Relaxed structures: V3Mo3Ni2

In V3Mo3Ni2, every Ni atom was replaced by Pd or Au. Each began in the structure of V3Mo3Ni2, and the atoms and the lattice relaxed within its symmetry.

V3Mo3Ni2 (R32), spin-polarized, relaxed in r2SCAN:
{"group": "R32", "cell": {"a": 6.72, "c": 8.258}, "sites": [["Mo", "9d", 0, 0.7515, 0], ["Ni", "6c", 0, 0, 0.2597], ["V", "9e", 0, 0.2497, 0.5]]}

V3Mo3Ni2 (R32), spin-polarized, relaxed in HSE06:
{"group": "R32", "cell": {"a": 6.698, "c": 8.299}, "sites": [["Mo", "9d", 0, 0.7518, 0], ["Ni", "6c", 0, 0, 0.2585], ["V", "9e", 0, 0.2497, 0.5]]}

V3Mo3Pd2 (R32), relaxed in PBEsol:
{"group": "R32", "cell": {"a": 6.87, "c": 8.38}, "sites": [["Mo", "9d", 0, 0.7552, 0], ["Pd", "6c", 0, 0, 0.2649], ["V", "9e", 0, 0.2561, 0.5]]}

V3Mo3Pd2 (R32), relaxed in HSE06:
{"group": "R32", "cell": {"a": 6.874, "c": 8.416}, "sites": [["Mo", "9d", 0, 0.7572, 0], ["Pd", "6c", 0, 0, 0.2674], ["V", "9e", 0, 0.2557, 0.5]]}

V3Mo3Au2 (R32), spin-polarized, relaxed in PBEsol:
{"group": "R32", "cell": {"a": 6.965, "c": 8.434}, "sites": [["Au", "6c", 0, 0, 0.2639], ["Mo", "9d", 0, 0.7558, 0], ["V", "9e", 0, 0.2597, 0.5]]}

V3Mo3Au2 (R32), held on the lattice of V3Mo3Ni2, relaxed in r2SCAN:
{"group": "R32", "cell": {"a": 6.72, "c": 8.258}, "sites": [["Au", "6c", 0, 0, 0.2628], ["Mo", "9d", 0, 0.7551, 0], ["V", "9e", 0, 0.2563, 0.5]]}

V3Mo3Au2 (R32), held on the lattice of V3Mo3Ni2, relaxed in PBEsol:
{"group": "R32", "cell": {"a": 6.687, "c": 8.175}, "sites": [["Au", "6c", 0, 0, 0.2621], ["Mo", "9d", 0, 0.7544, 0], ["V", "9e", 0, 0.2561, 0.5]]}

V3Mo3Au2 (R32), held on the lattice of V3Mo3Ni2, relaxed in HSE06:
{"group": "R32", "cell": {"a": 6.698, "c": 8.3}, "sites": [["Au", "6c", 0, 0, 0.2663], ["Mo", "9d", 0, 0.7571, 0], ["V", "9e", 0, 0.2588, 0.5]]}
